Ta2WTiC4 (Cmmm)

The starting structure is that of TaC (Fm-3m), with 1/4 of the Ta replaced by W and 1/4 of the Ta replaced by Ti in one ordered arrangement.

How was it computed?
Our DFT code relaxed the cell in r2SCAN, with our DFT code's soft PAW datasets, plane waves to 500 eV, Gaussian smearing of 0.1 eV. A copy was also relaxed with PBEsol (our DFT code) and the machine-learned potential MACE-MPA-0.

Computing times, on virtual CPUs of a shared AMD EPYC server
Method | k-points | One run
r2SCAN (our DFT code) | 7×7×11 | 38 s on 1 CPU
r2SCAN (VASP) | 7×7×11 | not given
PBEsol (our DFT code) | 7×7×11 | 32 s on 1 CPU
OFR2 (VASP) | 7×7×11 | not given
LAK (VASP) | 7×7×11 | not given
HSE06 (our DFT code) | 6×6×9 | 40 s on 4 CPUs
MACE-MPA-0 | n/a | under 1 s on 1 CPU
PBEsol+DMFT (w2dynamics) | 14×8×8 | not given
One run is the wall time to compute the 8-atom cell from scratch, at fixed geometry with those k-points, plus any analysis of its bands, orbitals and charges, which differs between methods. DMFT's k-points and times are for primitive cells, which can have fewer atoms, and one run covers its bands and all the iterations of its loop.

The formation energy's elemental references include diamond-cubic C. The density of states is a broadened average over interpolated bands, and can be 20% or more from the value at the Fermi level itself.

Where are the atoms?
{"space_group": "Cmmm (No. 65)", "abc_angstrom": [6.235, 8.799, 3.114], "angles": [90, 90, 90], "sites": [["C", "4g", 0.2506, 0, 0], ["C", "4j", 0, 0.2514, 0.5], ["Ti", "2c", 0, 0.5, 0.5], ["Ta", "4e", 0.25, 0.25, 0], ["W", "2d", 0, 0, 0.5]]}

What does the calculation predict?
Property | r2SCAN | PBEsol | MACE-MPA-0
Formation energy (eV/atom) | −0.647 | −0.598 | −0.554
Volume per atom (Å³) | 10.68 | 10.51 | 10.72
Bulk modulus (GPa) | n/a | 336 | 349
Density of states at E_F (states/eV per atom) | 0.30 | 0.31 | n/a
Shear modulus (GPa) | n/a | 228 | 198
Debye temperature from elasticity (K) | n/a | 638 | 599
Highest phonon at Γ (cm⁻¹) | n/a | 747 | 711

It has no band gap in r2SCAN. It has none in HSE06 either. Dynamical mean-field theory (PBEsol+DMFT in w2dynamics; U = 3.7 eV and J = 0.57 eV on Ti d) describes the paramagnet at 600 K. Such results depend on U and J. The paramagnet is a Fermi liquid. It has a mass enhancement of 1.0 and no large unscreened d moment.

What is known of its stability?
At 0 K, PBEsol finds an imaginary vibration in a supercell of 128 atoms, which may only come from too few k-points.